Relaxed structures: Pt7Si4

Biaxial strain was applied to Pt7Si4 in the (100) plane. Positive strain is tensile. The atoms and the rest of the lattice relaxed, so that the only stress is the imposed one.

Pt7Si4 (Imm2), -0.5% biaxial strain in the (100) plane, relaxed in PBEsol (Quantum ESPRESSO):
{"group": "Imm2", "cell": {"a": 3.754, "b": 11.931, "c": 7.09}, "sites": [["Pt", "2a", 0, 0, 0.7122], ["Pt", "4d", 0, 0.1151, 0.1018], ["Pt", "4d", 0, 0.3273, 0.2945], ["Pt", "4d", 0, 0.3541, 0.8943], ["Si", "2a", 0, 0, 0.3808], ["Si", "2b", 0, 0.5, 0.4659], ["Si", "4d", 0, 0.2232, 0.5971]]}

Pt7Si4 (Imm2), +0.5% biaxial strain in the (100) plane, relaxed in PBEsol (Quantum ESPRESSO):
{"group": "Imm2", "cell": {"a": 3.697, "b": 12.051, "c": 7.161}, "sites": [["Pt", "2a", 0, 0, 0.7095], ["Pt", "4d", 0, 0.1143, 0.1035], ["Pt", "4d", 0, 0.3275, 0.2944], ["Pt", "4d", 0, 0.3539, 0.8966], ["Si", "2a", 0, 0, 0.3804], ["Si", "2b", 0, 0.5, 0.4618], ["Si", "4d", 0, 0.2264, 0.5968]]}

Pt7Si4 (Imm2), +1% biaxial strain in the (100) plane, relaxed in PBEsol (Quantum ESPRESSO):
{"group": "Imm2", "cell": {"a": 3.669, "b": 12.111, "c": 7.196}, "sites": [["Pt", "2b", 0, 0.5, 0.7079], ["Pt", "4d", 0, 0.1462, 0.8977], ["Pt", "4d", 0, 0.1724, 0.2945], ["Pt", "4d", 0, 0.3861, 0.1043], ["Si", "2a", 0, 0, 0.4599], ["Si", "2b", 0, 0.5, 0.38], ["Si", "4d", 0, 0.2721, 0.5967]]}

Pt7Si4 (Imm2), +1% biaxial strain in the (100) plane, other dimensions held, relaxed in PBEsol (Quantum ESPRESSO):
{"group": "Imm2", "cell": {"a": 3.725, "b": 12.111, "c": 7.196}, "sites": [["Pt", "2a", 0, 0, 0.7096], ["Pt", "4d", 0, 0.1139, 0.1041], ["Pt", "4d", 0, 0.3275, 0.294], ["Pt", "4d", 0, 0.3531, 0.8966], ["Si", "2a", 0, 0, 0.3806], ["Si", "2b", 0, 0.5, 0.4605], ["Si", "4d", 0, 0.2267, 0.5971]]}
